Relaxed structures: TaCo3

In TaCo3, one Ta atom in 8 was replaced by Al, Ga or As. All runs used one cell of 32 atoms, in which the atoms and the lattice relaxed.

TaCo3 (Pm-3m), relaxed in rVV10 (our DFT code):
{"group": "Pm-3m", "cell": {"a": 3.655}, "sites": [["Co", "3c", 0, 0.5, 0.5], ["Ta", "1a", 0, 0, 0]]}

Al substituting for Ta in TaCo3 (Pm-3m), 1 in 8, relaxed in r2SCAN (our DFT code):
{"group": "Pm-3m", "cell": {"a": 7.178}, "sites": [["Al", "1a", 0, 0, 0], ["Co", "12i", 0, 0.2477, 0.2477], ["Co", "12j", 0.2498, 0.2498, 0.5], ["Ta", "1b", 0.5, 0.5, 0.5], ["Ta", "3c", 0, 0.5, 0.5], ["Ta", "3d", 0, 0, 0.5]]}

Al substituting for Ta in TaCo3 (Pm-3m), 1 in 8, relaxed in PBEsol (VASP):
{"group": "Pm-3m", "cell": {"a": 7.154}, "sites": [["Al", "1a", 0, 0, 0], ["Co", "12i", 0, 0.2476, 0.2476], ["Co", "12j", 0.2497, 0.2497, 0.5], ["Ta", "1b", 0.5, 0.5, 0.5], ["Ta", "3c", 0, 0.5, 0.5], ["Ta", "3d", 0, 0, 0.5]]}

Al substituting for Ta in TaCo3 (Pm-3m), 1 in 8, relaxed in rVV10 (our DFT code):
{"group": "Pm-3m", "cell": {"a": 7.288}, "sites": [["Al", "1a", 0, 0, 0], ["Co", "12i", 0, 0.2473, 0.2473], ["Co", "12j", 0.2497, 0.2497, 0.5], ["Ta", "1b", 0.5, 0.5, 0.5], ["Ta", "3c", 0, 0.5, 0.5], ["Ta", "3d", 0, 0, 0.5]]}

Al substituting for Ta in TaCo3 (Pm-3m), 1 in 8, relaxed in r2SCAN+SOC (our DFT code):
{"group": "Pm-3m", "cell": {"a": 7.176}, "sites": [["Al", "1a", 0, 0, 0], ["Co", "12i", 0, 0.2478, 0.2478], ["Co", "12j", 0.2498, 0.2498, 0.5], ["Ta", "1b", 0.5, 0.5, 0.5], ["Ta", "3c", 0, 0.5, 0.5], ["Ta", "3d", 0, 0, 0.5]]}

Ga substituting for Ta in TaCo3 (Pm-3m), 1 in 8, relaxed in r2SCAN (our DFT code):
{"group": "Pm-3m", "cell": {"a": 7.181}, "sites": [["Co", "12i", 0, 0.248, 0.248], ["Co", "12j", 0.2497, 0.2497, 0.5], ["Ga", "1a", 0, 0, 0], ["Ta", "1b", 0.5, 0.5, 0.5], ["Ta", "3c", 0, 0.5, 0.5], ["Ta", "3d", 0, 0, 0.5]]}

Ga substituting for Ta in TaCo3 (Pm-3m), 1 in 8, relaxed in PBEsol (VASP):
{"group": "Pm-3m", "cell": {"a": 7.156}, "sites": [["Co", "12i", 0, 0.2478, 0.2478], ["Co", "12j", 0.2497, 0.2497, 0.5], ["Ga", "1a", 0, 0, 0], ["Ta", "1b", 0.5, 0.5, 0.5], ["Ta", "3c", 0, 0.5, 0.5], ["Ta", "3d", 0, 0, 0.5]]}

Ga substituting for Ta in TaCo3 (Pm-3m), 1 in 8, relaxed in rVV10 (our DFT code):
{"group": "Pm-3m", "cell": {"a": 7.293}, "sites": [["Co", "12i", 0, 0.2479, 0.2479], ["Co", "12j", 0.2496, 0.2496, 0.5], ["Ga", "1a", 0, 0, 0], ["Ta", "1b", 0.5, 0.5, 0.5], ["Ta", "3c", 0, 0.5, 0.5], ["Ta", "3d", 0, 0, 0.5]]}

Ga substituting for Ta in TaCo3 (Pm-3m), 1 in 8, relaxed in r2SCAN+SOC (our DFT code):
{"group": "Pm-3m", "cell": {"a": 7.179}, "sites": [["Co", "12i", 0, 0.2481, 0.2481], ["Co", "12j", 0.2497, 0.2497, 0.5], ["Ga", "1a", 0, 0, 0], ["Ta", "1b", 0.5, 0.5, 0.5], ["Ta", "3c", 0, 0.5, 0.5], ["Ta", "3d", 0, 0, 0.5]]}

As substituting for Ta in TaCo3 (Pm-3m), 1 in 8, relaxed in r2SCAN (our DFT code):
{"group": "Pm-3m", "cell": {"a": 7.178}, "sites": [["As", "1a", 0, 0, 0], ["Co", "12i", 0, 0.2472, 0.2472], ["Co", "12j", 0.2493, 0.2493, 0.5], ["Ta", "1b", 0.5, 0.5, 0.5], ["Ta", "3c", 0, 0.5, 0.5], ["Ta", "3d", 0, 0, 0.5]]}

As substituting for Ta in TaCo3 (Pm-3m), 1 in 8, relaxed in PBEsol (VASP):
{"group": "Pm-3m", "cell": {"a": 7.154}, "sites": [["As", "1a", 0, 0, 0], ["Co", "12i", 0, 0.2472, 0.2472], ["Co", "12j", 0.2492, 0.2492, 0.5], ["Ta", "1b", 0.5, 0.5, 0.5], ["Ta", "3c", 0, 0.5, 0.5], ["Ta", "3d", 0, 0, 0.5]]}

As substituting for Ta in TaCo3 (Pm-3m), 1 in 8, relaxed in rVV10 (our DFT code):
{"group": "Pm-3m", "cell": {"a": 7.292}, "sites": [["As", "1a", 0, 0, 0], ["Co", "12i", 0, 0.2477, 0.2477], ["Co", "12j", 0.2493, 0.2493, 0.5], ["Ta", "1b", 0.5, 0.5, 0.5], ["Ta", "3c", 0, 0.5, 0.5], ["Ta", "3d", 0, 0, 0.5]]}

As substituting for Ta in TaCo3 (Pm-3m), 1 in 8, relaxed in r2SCAN+SOC (our DFT code):
{"group": "Pm-3m", "cell": {"a": 7.176}, "sites": [["As", "1a", 0, 0, 0], ["Co", "12i", 0, 0.2473, 0.2473], ["Co", "12j", 0.2493, 0.2493, 0.5], ["Ta", "1b", 0.5, 0.5, 0.5], ["Ta", "3c", 0, 0.5, 0.5], ["Ta", "3d", 0, 0, 0.5]]}
